Relaxed structures: Nb14VSn

In Nb14VSn, one Nb atom in 28 (site 3 of 5) was replaced by Zr, Mo or Ta. All runs used one cell of 32 atoms, in which the atoms and the lattice relaxed.

Zr substituting for Nb (site 3 of 5) in Nb14VSn (P4/mmm), 1 in 28, relaxed in r2SCAN:
{"group": "Fmmm", "cell": {"a": 13.217, "b": 13.228, "c": 13.263}, "sites": [["Nb", "4b", 0, 0, 0.5], ["Nb", "8c", 0, 0.25, 0.25], ["Nb", "8d", 0.25, 0, 0.25], ["Nb", "8e", 0.25, 0.25, 0], ["Nb", "8f", 0.25, 0.25, 0.25], ["Nb", "8g", 0.2498, 0, 0.5], ["Nb", "32p", 0.1251, 0.1208, 0.3724], ["Nb", "32p", 0.1297, 0.1225, 0.1328], ["Sn", "8h", 0, 0.2462, 0], ["V", "8i", 0, 0, 0.2515], ["Zr", "4a", 0, 0, 0]]}

Zr substituting for Nb (site 3 of 5) in Nb14VSn (P4/mmm), 1 in 28, relaxed in PBEsol:
{"group": "Fmmm", "cell": {"a": 13.089, "b": 13.106, "c": 13.135}, "sites": [["Nb", "4b", 0, 0, 0.5], ["Nb", "8c", 0, 0.25, 0.25], ["Nb", "8d", 0.25, 0, 0.25], ["Nb", "8e", 0.25, 0.25, 0], ["Nb", "8f", 0.25, 0.25, 0.25], ["Nb", "8g", 0.2492, 0, 0.5], ["Nb", "32p", 0.1248, 0.1214, 0.3728], ["Nb", "32p", 0.1296, 0.1223, 0.1326], ["Sn", "8h", 0, 0.2453, 0], ["V", "8i", 0, 0, 0.2524], ["Zr", "4a", 0, 0, 0]]}

Zr substituting for Nb (site 3 of 5) in Nb14VSn (P4/mmm), 1 in 28, relaxed in r2SCAN+SOC:
{"group": "Fmmm", "cell": {"a": 13.214, "b": 13.226, "c": 13.266}, "sites": [["Nb", "4b", 0, 0, 0.5], ["Nb", "8c", 0, 0.25, 0.25], ["Nb", "8d", 0.25, 0, 0.25], ["Nb", "8e", 0.25, 0.25, 0], ["Nb", "8f", 0.25, 0.25, 0.25], ["Nb", "8g", 0.2499, 0, 0], ["Nb", "32p", 0.1254, 0.1207, 0.3721], ["Nb", "32p", 0.1296, 0.1224, 0.1327], ["Sn", "8h", 0, 0.2467, 0], ["V", "8i", 0, 0, 0.2511], ["Zr", "4a", 0, 0, 0]]}

Mo substituting for Nb (site 3 of 5) in Nb14VSn (P4/mmm), 1 in 28, relaxed in r2SCAN:
{"group": "Fmmm", "cell": {"a": 13.139, "b": 13.162, "c": 13.248}, "sites": [["Mo", "4b", 0, 0, 0.5], ["Nb", "4a", 0, 0, 0], ["Nb", "8c", 0, 0.25, 0.25], ["Nb", "8d", 0.25, 0, 0.25], ["Nb", "8e", 0.25, 0.25, 0], ["Nb", "8f", 0.25, 0.25, 0.25], ["Nb", "8g", 0.2491, 0, 0.5], ["Nb", "32p", 0.1228, 0.1253, 0.3798], ["Nb", "32p", 0.1282, 0.131, 0.1207], ["Sn", "8i", 0, 0, 0.2427], ["V", "8h", 0, 0.2478, 0.5]]}

Mo substituting for Nb (site 3 of 5) in Nb14VSn (P4/mmm), 1 in 28, relaxed in PBEsol:
{"group": "Fmmm", "cell": {"a": 13.016, "b": 13.04, "c": 13.129}, "sites": [["Mo", "4b", 0, 0, 0.5], ["Nb", "4a", 0, 0, 0], ["Nb", "8c", 0, 0.25, 0.25], ["Nb", "8d", 0.25, 0, 0.25], ["Nb", "8e", 0.25, 0.25, 0], ["Nb", "8f", 0.25, 0.25, 0.25], ["Nb", "8g", 0.2486, 0, 0.5], ["Nb", "32p", 0.1228, 0.1253, 0.3793], ["Nb", "32p", 0.1283, 0.131, 0.1205], ["Sn", "8i", 0, 0, 0.2424], ["V", "8h", 0, 0.2473, 0.5]]}

Mo substituting for Nb (site 3 of 5) in Nb14VSn (P4/mmm), 1 in 28, relaxed in r2SCAN+SOC:
{"group": "Fmmm", "cell": {"a": 13.137, "b": 13.159, "c": 13.249}, "sites": [["Mo", "4b", 0, 0, 0.5], ["Nb", "4a", 0, 0, 0], ["Nb", "8c", 0, 0.25, 0.25], ["Nb", "8d", 0.25, 0, 0.25], ["Nb", "8e", 0.25, 0.25, 0], ["Nb", "8f", 0.25, 0.25, 0.25], ["Nb", "8g", 0.2492, 0, 0.5], ["Nb", "32p", 0.1229, 0.1255, 0.3798], ["Nb", "32p", 0.1282, 0.131, 0.1206], ["Sn", "8i", 0, 0, 0.2429], ["V", "8h", 0, 0.2482, 0.5]]}

Ta substituting for Nb (site 3 of 5) in Nb14VSn (P4/mmm), 1 in 28, relaxed in r2SCAN:
{"group": "Fmmm", "cell": {"a": 13.173, "b": 13.212, "c": 13.223}, "sites": [["Nb", "4a", 0, 0, 0], ["Nb", "8c", 0, 0.25, 0.25], ["Nb", "8d", 0.25, 0, 0.25], ["Nb", "8e", 0.25, 0.25, 0], ["Nb", "8f", 0.25, 0.25, 0.25], ["Nb", "8g", 0.2488, 0, 0.5], ["Nb", "32p", 0.1262, 0.129, 0.1207], ["Nb", "32p", 0.1264, 0.1291, 0.3785], ["Sn", "8i", 0, 0, 0.2498], ["Ta", "4b", 0, 0, 0.5], ["V", "8h", 0, 0.2484, 0.5]]}

Ta substituting for Nb (site 3 of 5) in Nb14VSn (P4/mmm), 1 in 28, relaxed in PBEsol:
{"group": "Fmmm", "cell": {"a": 13.052, "b": 13.088, "c": 13.1}, "sites": [["Nb", "4a", 0, 0, 0], ["Nb", "8c", 0, 0.25, 0.25], ["Nb", "8d", 0.25, 0, 0.25], ["Nb", "8e", 0.25, 0.25, 0], ["Nb", "8f", 0.25, 0.25, 0.25], ["Nb", "8g", 0.2491, 0, 0.5], ["Nb", "32p", 0.1262, 0.1289, 0.1209], ["Nb", "32p", 0.1263, 0.129, 0.3784], ["Sn", "8i", 0, 0, 0.2497], ["Ta", "4b", 0, 0, 0.5], ["V", "8h", 0, 0.2488, 0.5]]}

Ta substituting for Nb (site 3 of 5) in Nb14VSn (P4/mmm), 1 in 28, relaxed in r2SCAN+SOC:
{"group": "Fmmm", "cell": {"a": 13.173, "b": 13.208, "c": 13.221}, "sites": [["Nb", "4a", 0, 0, 0], ["Nb", "8c", 0, 0.25, 0.25], ["Nb", "8d", 0.25, 0, 0.25], ["Nb", "8e", 0.25, 0.25, 0], ["Nb", "8f", 0.25, 0.25, 0.25], ["Nb", "8g", 0.2486, 0, 0.5], ["Nb", "32p", 0.1265, 0.1291, 0.1206], ["Nb", "32p", 0.1265, 0.1292, 0.3787], ["Sn", "8i", 0, 0, 0.2496], ["Ta", "4b", 0, 0, 0.5], ["V", "8h", 0, 0.2482, 0.5]]}
